Relaxed structures: Cd5S3SeTe

In Cd5S3SeTe, one Te atom in 4 was replaced by As or I. All runs used one cell of 40 atoms, in which the atoms and the lattice relaxed.

As substituting for Te in Cd5S3SeTe (R3m), 1 in 4, spin-polarized, relaxed in PBEsol:
{"group": "R3m", "cell": {"a": 8.417, "c": 52.277}, "sites": [["As", "3a", 0, 0, 0.1502], ["Cd", "3a", 0, 0, 0.1009], ["Cd", "3a", 0, 0, 0.2993], ["Cd", "3a", 0, 0, 0.5064], ["Cd", "3a", 0, 0, 0.6953], ["Cd", "3a", 0, 0, 0.902], ["Cd", "9b", 0.0003, 0.5001, 0.9027], ["Cd", "9b", 0.0009, 0.5005, 0.6956], ["Cd", "9b", 0.003, 0.5015, 0.0966], ["Cd", "9b", 0.1671, 0.3341, 0.6323], ["Cd", "9b", 0.1785, 0.3571, 0.8398], ["S", "3a", 0, 0, 0.3477], ["S", "3a", 0, 0, 0.5544], ["S", "3a", 0, 0, 0.9505], ["S", "9b", 0.0002, 0.5001, 0.951], ["S", "9b", 0.1667, 0.3334, 0.6806], ["S", "9b", 0.1671, 0.3341, 0.8877], ["Se", "3a", 0, 0, 0.7457], ["Se", "9b", 0.0061, 0.5031, 0.7459], ["Te", "9b", 0.1696, 0.3391, 0.4836]]}

I substituting for Te in Cd5S3SeTe (R3m), 1 in 4, relaxed in PBEsol:
{"group": "R3m", "cell": {"a": 8.503, "c": 52.548}, "sites": [["Cd", "3a", 0, 0, 0.0092], ["Cd", "3a", 0, 0, 0.1941], ["Cd", "3a", 0, 0, 0.4035], ["Cd", "3a", 0, 0, 0.5909], ["Cd", "3a", 0, 0, 0.799], ["Cd", "9b", 0.0001, 0.5, 0.4036], ["Cd", "9b", 0.0213, 0.5106, 0.0084], ["Cd", "9b", 0.1667, 0.3334, 0.1324], ["Cd", "9b", 0.1671, 0.3343, 0.5277], ["Cd", "9b", 0.1687, 0.3374, 0.9296], ["I", "3a", 0, 0, 0.6493], ["S", "3a", 0, 0, 0.0561], ["S", "3a", 0, 0, 0.4515], ["S", "3a", 0, 0, 0.8473], ["S", "9b", 0.0001, 0.5, 0.4516], ["S", "9b", 0.1669, 0.3338, 0.1808], ["S", "9b", 0.1673, 0.3346, 0.3886], ["Se", "3a", 0, 0, 0.245], ["Se", "9b", 0.1696, 0.3393, 0.5786], ["Te", "9b", 0.0064, 0.5032, 0.6501]]}
